Relaxed structures: Fe2Ru4InGa

In Fe2Ru4InGa, a fraction x of the In atoms was replaced by Mg. Every composition used one cell of 16 atoms with 2 of these sites, and the atoms and the lattice relaxed.

Fe2Ru4MgGa (P4/mmm), spin-polarized, relaxed in PBEsol (VASP):
{"group": "P4/mmm", "cell": {"a": 4.196, "c": 5.948}, "sites": [["Fe", "1a", 0, 0, 0], ["Fe", "1d", 0.5, 0.5, 0.5], ["Ga", "1c", 0.5, 0.5, 0], ["Mg", "1b", 0, 0, 0.5], ["Ru", "4i", 0, 0.5, 0.2436]]}
